Crystal record: Mg3Zn2 (Immm)

The starting structure is a calculated one from the Alexandria database (agm005529925).

Method
The geometry is from r2SCAN (our DFT code, 500 eV cutoff) under symmetry constraints. Values from PBEsol (VASP), the machine-learned potential PET-OMat-S and r2SCAN+D3(BJ) (our DFT code) follow a separate relaxation.

Computing times, on virtual CPUs of a shared AMD EPYC server
Method | k-points | One run
r2SCAN (our DFT code) | 10×10×10 | 47 s on 1 CPU
r2SCAN (VASP) | 10×10×10 | not given
PBEsol (VASP) | 10×10×10 | not given
MS0 (VASP) | 10×10×10 | not given
r2SCAN+D3(BJ) (our DFT code) | 10×10×10 | 65 s on 1 CPU
HSE06 (our DFT code) | 10×10×10 | 92 s on 8 CPUs
HSE03 (our DFT code) | 10×10×10 | 86 s on 8 CPUs
PET-OMat-S | n/a | under 1 s on 1 CPU
One run is the wall time to compute the 5-atom cell from scratch, at fixed geometry with those k-points, plus any analysis of its bands, orbitals and charges, which differs between methods.

The density of states is a broadened average over interpolated bands, and can be 20% or more from the value at the Fermi level itself.

Structure
The crystal is orthorhombic (Immm). Its primitive cell in extended XYZ format, in Å:
5
Lattice="-2.2276 2.747 3.8973 2.2276 -2.747 3.8973 2.2276 2.747 -3.8973" pbc="T T T"
Mg 0 0 0
Mg 2.228 0 2.386
Mg 0 2.747 1.511
Zn 0 1.233 3.897
Zn 2.228 1.514 0

Properties
Property | r2SCAN | PBEsol | PET-OMat-S | r2SCAN+D3(BJ)
Formation energy (eV/atom) | −0.058 | −0.054 | −0.063 | −0.054
Volume per atom (Å³) | 19.08 | 18.93 | 19.61 | 18.58
Bulk modulus (GPa) | n/a | 51 | 46 | n/a
Density of states at E_F (states/eV per atom) | 0.29 | 0.31 | n/a | 0.28
Shear modulus (GPa) | n/a | 27 | 22 | n/a
Debye temperature from elasticity (K) | n/a | 344 | 313 | n/a
Highest phonon at Γ (cm⁻¹) | n/a | 287 | 275 | n/a

It has no band gap in r2SCAN. It has none in HSE06 or HSE03 either.

Stability
At 0 K, PBEsol finds no imaginary vibration at the zone centre, though PET-OMat-S finds it unstable, with imaginary vibration in a supercell of 40 atoms (down to 29i cm⁻¹).